Relaxed structures: Fe

In pure Fe, one Fe atom in 27 was replaced by Ge, Cd or Au. All runs used one cell of 27 atoms, in which the atoms and the lattice relaxed.

Fe (Fm-3m), spin-polarized, relaxed in BEEF-vdW (VASP):
{"group": "Fm-3m", "cell": {"a": 3.653}, "sites": [["Fe", "4a", 0, 0, 0]]}

Ge substituting for Fe in Fe (Fm-3m), 1 in 27, spin-polarized, relaxed in r2SCAN (our DFT code):
{"group": "Fm-3m", "cell": {"a": 10.939}, "sites": [["Fe", "24e", 0, 0, 0.3338], ["Fe", "32f", 0.1666, 0.1666, 0.3334], ["Fe", "48h", 0, 0.1662, 0.1662], ["Ge", "4a", 0, 0, 0]]}

Ge substituting for Fe in Fe (Fm-3m), 1 in 27, spin-polarized, relaxed in PBEsol (our DFT code) (doubtful):
{"group": "Fm-3m", "cell": {"a": 10.345}, "sites": [["Fe", "24e", 0, 0, 0.3314], ["Fe", "32f", 0.1673, 0.1673, 0.3327], ["Fe", "48h", 0, 0.171, 0.171], ["Ge", "4a", 0, 0, 0]]}

Ge substituting for Fe in Fe (Fm-3m), 1 in 27, spin-polarized, relaxed in BEEF-vdW (VASP):
{"group": "Fm-3m", "cell": {"a": 10.941}, "sites": [["Fe", "24e", 0, 0, 0.3337], ["Fe", "32f", 0.1665, 0.1665, 0.3335], ["Fe", "48h", 0, 0.1662, 0.1662], ["Ge", "4a", 0, 0, 0]]}

Ge substituting for Fe in Fe (Fm-3m), 1 in 27, spin-polarized, relaxed in r2SCAN+rVV10 (our DFT code):
{"group": "Fm-3m", "cell": {"a": 10.902}, "sites": [["Fe", "24e", 0, 0, 0.3338], ["Fe", "32f", 0.1667, 0.1667, 0.3333], ["Fe", "48h", 0, 0.1663, 0.1663], ["Ge", "4a", 0, 0, 0]]}

Cd substituting for Fe in Fe (Fm-3m), 1 in 27, spin-polarized, relaxed in r2SCAN (our DFT code):
{"group": "Fm-3m", "cell": {"a": 11.031}, "sites": [["Cd", "4a", 0, 0, 0], ["Fe", "24e", 0, 0, 0.3332], ["Fe", "32f", 0.1667, 0.1667, 0.3333], ["Fe", "48h", 0, 0.1686, 0.1686]]}

Cd substituting for Fe in Fe (Fm-3m), 1 in 27, spin-polarized, relaxed in PBEsol (our DFT code) (doubtful):
{"group": "Fm-3m", "cell": {"a": 10.409}, "sites": [["Cd", "4a", 0, 0, 0], ["Fe", "24e", 0, 0, 0.33], ["Fe", "32f", 0.1674, 0.1674, 0.3326], ["Fe", "48h", 0, 0.1734, 0.1734]]}

Cd substituting for Fe in Fe (Fm-3m), 1 in 27, spin-polarized, relaxed in BEEF-vdW (VASP):
{"group": "Fm-3m", "cell": {"a": 11.035}, "sites": [["Cd", "4a", 0, 0, 0], ["Fe", "24e", 0, 0, 0.3332], ["Fe", "32f", 0.1666, 0.1666, 0.3334], ["Fe", "48h", 0, 0.1689, 0.1689]]}

Cd substituting for Fe in Fe (Fm-3m), 1 in 27, spin-polarized, relaxed in r2SCAN+rVV10 (our DFT code):
{"group": "Fm-3m", "cell": {"a": 10.993}, "sites": [["Cd", "4a", 0, 0, 0], ["Fe", "24e", 0, 0, 0.3335], ["Fe", "32f", 0.1667, 0.1667, 0.3333], ["Fe", "48h", 0, 0.1685, 0.1685]]}

Au substituting for Fe in Fe (Fm-3m), 1 in 27, spin-polarized, relaxed in r2SCAN (our DFT code):
{"group": "Fm-3m", "cell": {"a": 11.021}, "sites": [["Au", "4a", 0, 0, 0], ["Fe", "24e", 0, 0, 0.3342], ["Fe", "32f", 0.1666, 0.1666, 0.3334], ["Fe", "48h", 0, 0.1689, 0.1689]]}

Au substituting for Fe in Fe (Fm-3m), 1 in 27, spin-polarized, relaxed in PBEsol (our DFT code) (doubtful):
{"group": "Fm-3m", "cell": {"a": 10.39}, "sites": [["Au", "4a", 0, 0, 0], ["Fe", "24e", 0, 0, 0.3313], ["Fe", "32f", 0.1667, 0.1667, 0.3333], ["Fe", "48h", 0, 0.1722, 0.1722]]}

Au substituting for Fe in Fe (Fm-3m), 1 in 27, spin-polarized, relaxed in BEEF-vdW (VASP):
{"group": "Fm-3m", "cell": {"a": 11.027}, "sites": [["Au", "4a", 0, 0, 0], ["Fe", "24e", 0, 0, 0.3338], ["Fe", "32f", 0.1666, 0.1666, 0.3334], ["Fe", "48h", 0, 0.1687, 0.1687]]}

Au substituting for Fe in Fe (Fm-3m), 1 in 27, spin-polarized, relaxed in r2SCAN+rVV10 (our DFT code):
{"group": "Fm-3m", "cell": {"a": 10.982}, "sites": [["Au", "4a", 0, 0, 0], ["Fe", "24e", 0, 0, 0.3341], ["Fe", "32f", 0.1667, 0.1667, 0.3333], ["Fe", "48h", 0, 0.1688, 0.1688]]}
